Relaxed structures: Ca4CuO5

In Ca4CuO5, every Ca atom was replaced by Mg, Sr or Ba. Each began in the structure of Ca4CuO5, and the atoms and the lattice relaxed within its symmetry.

Ca4CuO5 (I4/m), spin-polarized, unstable to distortion according to a learned potential, relaxed in PBEsol (Quantum ESPRESSO):
{"group": "I4/m", "cell": {"a": 7.328, "c": 4.717}, "sites": [["Ca", "8h", 0.101, 0.7049, 0.5], ["Cu", "2a", 0, 0, 0], ["O", "2b", 0, 0, 0.5], ["O", "8h", 0.094, 0.7107, 0]]}

Mg4CuO5 (I4/m), spin-polarized, relaxed in r2SCAN (VASP):
{"group": "I4/m", "cell": {"a": 6.659, "c": 4.176}, "sites": [["Cu", "2a", 0, 0, 0], ["Mg", "8h", 0.103, 0.7001, 0.5], ["O", "2b", 0, 0, 0.5], ["O", "8h", 0.1025, 0.6952, 0]]}

Mg4CuO5 (I4/m), spin-polarized, relaxed in PBEsol (Quantum ESPRESSO) (doubtful):
{"group": "I4/m", "cell": {"a": 6.693, "c": 4.163}, "sites": [["Cu", "2a", 0, 0, 0], ["Mg", "8h", 0.1036, 0.6999, 0.5], ["O", "2b", 0, 0, 0.5], ["O", "8h", 0.1025, 0.6953, 0]]}

Sr4CuO5 (I4/m), spin-polarized, unstable to distortion according to a learned potential, relaxed in PBEsol (Quantum ESPRESSO):
{"group": "I4/m", "cell": {"a": 7.765, "c": 5.071}, "sites": [["Cu", "2a", 0, 0, 0], ["O", "2b", 0, 0, 0.5], ["O", "8h", 0.0902, 0.7219, 0], ["Sr", "8h", 0.1009, 0.7069, 0.5]]}

Ba4CuO5 (I4/m), spin-polarized, unstable to distortion according to a learned potential, relaxed in PBEsol (Quantum ESPRESSO):
{"group": "I4/m", "cell": {"a": 8.155, "c": 5.522}, "sites": [["Ba", "8h", 0.1009, 0.7082, 0.5], ["Cu", "2a", 0, 0, 0], ["O", "2b", 0, 0, 0.5], ["O", "8h", 0.0874, 0.7457, 0]]}

Ba4CuO5 (I4/m), held on the lattice of Ca4CuO5, spin-polarized, relaxed in r2SCAN (VASP):
{"group": "I4/m", "cell": {"a": 7.341, "c": 4.821}, "sites": [["Ba", "8h", 0.0713, 0.695, 0.5], ["Cu", "2a", 0, 0, 0], ["O", "2b", 0, 0, 0.5], ["O", "8h", 0.1065, 0.764, 0]]}

Ba4CuO5 (I4/m), held on the lattice of Ca4CuO5, spin-polarized, relaxed in PBEsol (Quantum ESPRESSO):
{"group": "I4/m", "cell": {"a": 7.328, "c": 4.717}, "sites": [["Ba", "8h", 0.0681, 0.6944, 0.5], ["Cu", "2a", 0, 0, 0], ["O", "2b", 0, 0, 0.5], ["O", "8h", 0.1096, 0.767, 0]]}
